Relaxed structures: MgPd2Zn5

In MgPd2Zn5, a fraction x of the Pd atoms was replaced by Au. Every composition used one cell of 16 atoms with 4 of these sites, and the atoms and the lattice relaxed.

MgPd2Zn5 (C2/m), relaxed in r2SCAN (doubtful: the k-mesh, or the interpolation on it, may be too coarse):
{"group": "C2/m", "cell": {"a": 10.333, "b": 8.456, "c": 2.847, "beta": 105.69}, "sites": [["Mg", "2a", 0, 0, 0], ["Pd", "4i", 0.2364, 0, 0.736], ["Zn", "2b", 0, 0.5, 0], ["Zn", "8j", 0.1343, 0.2799, 0.6353]]}

MgPd2Zn5 (C2/m), relaxed in PBEsol (doubtful: the k-mesh, or the interpolation on it, may be too coarse):
{"group": "C2/m", "cell": {"a": 10.286, "b": 8.422, "c": 2.831, "beta": 105.69}, "sites": [["Mg", "2a", 0, 0, 0], ["Pd", "4i", 0.2367, 0, 0.7366], ["Zn", "2b", 0, 0.5, 0], ["Zn", "8j", 0.1343, 0.28, 0.6352]]}

MgPd2Zn5 (C2/m), relaxed in HSE06 (doubtful: the k-mesh, or the interpolation on it, may be too coarse):
{"group": "C2/m", "cell": {"a": 10.421, "b": 8.557, "c": 2.875, "beta": 105.74}, "sites": [["Mg", "2a", 0, 0, 0], ["Pd", "4i", 0.2351, 0, 0.735], ["Zn", "2b", 0, 0.5, 0], ["Zn", "8j", 0.1357, 0.2807, 0.6367]]}

Mg2Pd3AuZn10 (Cm), relaxed in PBEsol:
{"group": "Cm", "cell": {"a": 10.334, "b": 8.46, "c": 5.7, "beta": 106.11}, "sites": [["Au", "2a", 0.2671, 0.5, 0.6334], ["Mg", "2a", 0.0027, 0, 0.0034], ["Mg", "2a", 0.0037, 0, 0.4999], ["Pd", "2a", 0.2368, 0, 0.8689], ["Pd", "2a", 0.2375, 0, 0.3682], ["Pd", "2a", 0.263, 0.5, 0.1316], ["Zn", "2a", 0.0001, 0.5, 0.0023], ["Zn", "2a", 0.4994, 0, 0.4967], ["Zn", "4b", 0.1317, 0.2773, 0.8196], ["Zn", "4b", 0.1321, 0.2771, 0.3118], ["Zn", "4b", 0.3651, 0.2195, 0.1828], ["Zn", "4b", 0.3659, 0.2145, 0.6835]]}

Mg2Pd3AuZn10 (Cm), relaxed in HSE06:
{"group": "Cm", "cell": {"a": 10.466, "b": 8.61, "c": 5.791, "beta": 106.28}, "sites": [["Au", "2a", 0.2689, 0.5, 0.6341], ["Mg", "2a", 0.0031, 0, 0.0036], ["Mg", "2a", 0.0041, 0, 0.5001], ["Pd", "2a", 0.235, 0, 0.868], ["Pd", "2a", 0.2359, 0, 0.3674], ["Pd", "2a", 0.265, 0.5, 0.1324], ["Zn", "2a", 0.0002, 0.5, 0.0019], ["Zn", "2a", 0.4994, 0, 0.4969], ["Zn", "4b", 0.1332, 0.278, 0.8203], ["Zn", "4b", 0.1335, 0.2778, 0.3127], ["Zn", "4b", 0.3635, 0.2186, 0.1822], ["Zn", "4b", 0.3639, 0.2136, 0.6826]]}

MgPdAuZn5 (C2/m), relaxed in PBEsol:
{"group": "C2/m", "cell": {"a": 10.348, "b": 8.512, "c": 5.743, "beta": 106.07}, "sites": [["Au", "4i", 0.2339, 0, 0.3671], ["Mg", "2a", 0, 0, 0], ["Mg", "2c", 0, 0, 0.5], ["Pd", "4i", 0.2365, 0, 0.8689], ["Zn", "2b", 0, 0.5, 0], ["Zn", "2d", 0, 0.5, 0.5], ["Zn", "8j", 0.1326, 0.2824, 0.3107], ["Zn", "8j", 0.1327, 0.2779, 0.8207]]}

MgPdAuZn5 (C2/m), relaxed in HSE06:
{"group": "C2/m", "cell": {"a": 10.46, "b": 8.667, "c": 5.845, "beta": 106.17}, "sites": [["Au", "4i", 0.2323, 0, 0.3662], ["Mg", "2a", 0, 0, 0], ["Mg", "2c", 0, 0, 0.5], ["Pd", "4i", 0.2341, 0, 0.8678], ["Zn", "2b", 0, 0.5, 0], ["Zn", "2d", 0, 0.5, 0.5], ["Zn", "8j", 0.1344, 0.2788, 0.8214], ["Zn", "8j", 0.135, 0.2832, 0.3119]]}

Mg2PdAu3Zn10 (Cm), relaxed in PBEsol:
{"group": "Cm", "cell": {"a": 10.281, "b": 8.444, "c": 6.025, "beta": 107.11}, "sites": [["Au", "2a", 0.2303, 0, 0.866], ["Au", "2a", 0.2316, 0, 0.3652], ["Au", "2a", 0.2677, 0.5, 0.6336], ["Mg", "2a", 0.4967, 0.5, 0.0011], ["Mg", "2a", 0.4979, 0.5, 0.4964], ["Pd", "2a", 0.2658, 0.5, 0.1331], ["Zn", "2a", 0.0003, 0.5, 0.0035], ["Zn", "2a", 0.4997, 0, 0.4956], ["Zn", "4b", 0.1343, 0.2884, 0.8235], ["Zn", "4b", 0.1352, 0.2876, 0.3105], ["Zn", "4b", 0.3677, 0.22, 0.1842], ["Zn", "4b", 0.3678, 0.2145, 0.6845]]}

Mg2PdAu3Zn10 (Cm), relaxed in HSE06:
{"group": "Cm", "cell": {"a": 10.4, "b": 8.601, "c": 6.126, "beta": 107.2}, "sites": [["Au", "2a", 0.2283, 0, 0.8652], ["Au", "2a", 0.2299, 0, 0.3641], ["Au", "2a", 0.2692, 0.5, 0.6341], ["Mg", "2a", 0.4962, 0.5, 0.0011], ["Mg", "2a", 0.4976, 0.5, 0.496], ["Pd", "2a", 0.2678, 0.5, 0.1341], ["Zn", "2a", 0.0004, 0.5, 0.0029], ["Zn", "2a", 0.4995, 0, 0.4963], ["Zn", "4b", 0.1365, 0.2892, 0.8243], ["Zn", "4b", 0.1373, 0.2885, 0.3117], ["Zn", "4b", 0.3656, 0.214, 0.6836], ["Zn", "4b", 0.3662, 0.2194, 0.1835]]}

MgAu2Zn5 (C2/m), relaxed in r2SCAN (doubtful: the k-mesh, or the interpolation on it, may be too coarse):
{"group": "C2/m", "cell": {"a": 10.29, "b": 8.447, "c": 3.13, "beta": 107.38}, "sites": [["Au", "4i", 0.2297, 0, 0.7304], ["Mg", "2a", 0, 0, 0], ["Zn", "2b", 0, 0.5, 0], ["Zn", "8j", 0.1335, 0.288, 0.6346]]}

MgAu2Zn5 (C2/m), relaxed in PBEsol (doubtful: the k-mesh, or the interpolation on it, may be too coarse):
{"group": "C2/m", "cell": {"a": 10.262, "b": 8.418, "c": 3.09, "beta": 107.18}, "sites": [["Au", "4i", 0.231, 0, 0.7317], ["Mg", "2a", 0, 0, 0], ["Zn", "2b", 0, 0.5, 0], ["Zn", "8j", 0.1331, 0.2872, 0.6342]]}

MgAu2Zn5 (C2/m), relaxed in HSE06 (doubtful: the k-mesh, or the interpolation on it, may be too coarse):
{"group": "C2/m", "cell": {"a": 10.365, "b": 8.592, "c": 3.142, "beta": 107.28}, "sites": [["Au", "4i", 0.2292, 0, 0.7299], ["Mg", "2a", 0, 0, 0], ["Zn", "2b", 0, 0.5, 0], ["Zn", "8j", 0.1355, 0.2877, 0.6369]]}
